Relaxed structures: HfTaV2Si4

In HfTaV2Si4, every Hf atom was replaced by Zr or Nb. Each began in the structure of HfTaV2Si4, and the atoms and the lattice relaxed within its symmetry.

NbTaV2Si4 (Pmmm), unstable to distortion according to a learned potential, relaxed in PBEsol (VASP):
{"group": "Pmmm", "cell": {"a": 3.352, "b": 4.437, "c": 7.575}, "sites": [["Nb", "1e", 0, 0.5, 0], ["Si", "2q", 0, 0, 0.2412], ["Si", "2t", 0.5, 0.5, 0.2581], ["Ta", "1d", 0.5, 0, 0.5], ["V", "1b", 0.5, 0, 0], ["V", "1g", 0, 0.5, 0.5]]}

NbTaV2Si4 (Pmmm), held on the lattice of HfTaV2Si4, relaxed in PBEsol (VASP):
{"group": "Pmmm", "cell": {"a": 3.458, "b": 4.454, "c": 7.529}, "sites": [["Nb", "1e", 0, 0.5, 0], ["Si", "2q", 0, 0, 0.2417], ["Si", "2t", 0.5, 0.5, 0.2579], ["Ta", "1d", 0.5, 0, 0.5], ["V", "1b", 0.5, 0, 0], ["V", "1g", 0, 0.5, 0.5]]}
